Relaxed structures: MgZnO2

The Mg and Zn atoms of MgZnO2 were arranged in different patterns on the sites that they share. All patterns used one cell of 12 atoms with 6 of these sites, and the atoms and the lattice relaxed.

MgZnO2 (P-3m1), relaxed in PBEsol+U+D4:
{"group": "P-3m1", "cell": {"a": 2.988, "c": 14.626}, "sites": [["Mg", "1b", 0, 0, 0.5], ["Mg", "2d", "1/3", "2/3", 0.6653], ["O", "2c", 0, 0, 0.2541], ["O", "2d", "1/3", "2/3", 0.4174], ["O", "2d", "1/3", "2/3", 0.9157], ["Zn", "1a", 0, 0, 0], ["Zn", "2d", "1/3", "2/3", 0.1686]]}

MgZnO2 (P-3m1), relaxed in r2SCAN+D4:
{"group": "P-3m1", "cell": {"a": 2.988, "c": 14.638}, "sites": [["Mg", "1b", 0, 0, 0.5], ["Mg", "2d", "1/3", "2/3", 0.665], ["O", "2c", 0, 0, 0.2543], ["O", "2d", "1/3", "2/3", 0.4175], ["O", "2d", "1/3", "2/3", 0.9155], ["Zn", "1a", 0, 0, 0], ["Zn", "2d", "1/3", "2/3", 0.1688]]}

MgZnO2 (R-3m), relaxed in PBEsol+U+D4:
{"group": "R-3m", "cell": {"a": 2.994, "c": 14.56}, "sites": [["Mg", "3a", 0, 0, 0], ["O", "6c", 0, 0, 0.2523], ["Zn", "3b", 0, 0, 0.5]]}

MgZnO2 (R-3m), relaxed in r2SCAN+D4:
{"group": "R-3m", "cell": {"a": 2.992, "c": 14.585}, "sites": [["Mg", "3a", 0, 0, 0], ["O", "6c", 0, 0, 0.2523], ["Zn", "3b", 0, 0, 0.5]]}

MgZnO2 (P3m1), relaxed in r2SCAN:
{"group": "P3m1", "cell": {"a": 2.998, "c": 14.651}, "sites": [["Mg", "1a", 0, 0, 0.3369], ["Mg", "1c", "2/3", "1/3", 0.1715], ["Mg", "1c", "2/3", "1/3", 0.6697], ["O", "1a", 0, 0, 0.0907], ["O", "1a", 0, 0, 0.5887], ["O", "1b", "1/3", "2/3", 0.2542], ["O", "1b", "1/3", "2/3", 0.7506], ["O", "1c", "2/3", "1/3", 0.4177], ["O", "1c", "2/3", "1/3", 0.9206], ["Zn", "1a", 0, 0, 0.8361], ["Zn", "1b", "1/3", "2/3", 0.0051], ["Zn", "1b", "1/3", "2/3", 0.5032]]}

MgZnO2 (P3m1), relaxed in PBEsol+U+D4:
{"group": "P3m1", "cell": {"a": 2.991, "c": 14.594}, "sites": [["Mg", "1a", 0, 0, 0.337], ["Mg", "1c", "2/3", "1/3", 0.1713], ["Mg", "1c", "2/3", "1/3", 0.6698], ["O", "1a", 0, 0, 0.0906], ["O", "1a", 0, 0, 0.5889], ["O", "1b", "1/3", "2/3", 0.2542], ["O", "1b", "1/3", "2/3", 0.7505], ["O", "1c", "2/3", "1/3", 0.4178], ["O", "1c", "2/3", "1/3", 0.9205], ["Zn", "1a", 0, 0, 0.836], ["Zn", "1b", "1/3", "2/3", 0.005], ["Zn", "1b", "1/3", "2/3", 0.5034]]}

MgZnO2 (P3m1), relaxed in r2SCAN+D4:
{"group": "P3m1", "cell": {"a": 2.99, "c": 14.612}, "sites": [["Mg", "1a", 0, 0, 0.3368], ["Mg", "1c", "2/3", "1/3", 0.1715], ["Mg", "1c", "2/3", "1/3", 0.6697], ["O", "1a", 0, 0, 0.0908], ["O", "1a", 0, 0, 0.5888], ["O", "1b", "1/3", "2/3", 0.2542], ["O", "1b", "1/3", "2/3", 0.7505], ["O", "1c", "2/3", "1/3", 0.4177], ["O", "1c", "2/3", "1/3", 0.9206], ["Zn", "1a", 0, 0, 0.8361], ["Zn", "1b", "1/3", "2/3", 0.0052], ["Zn", "1b", "1/3", "2/3", 0.5032]]}
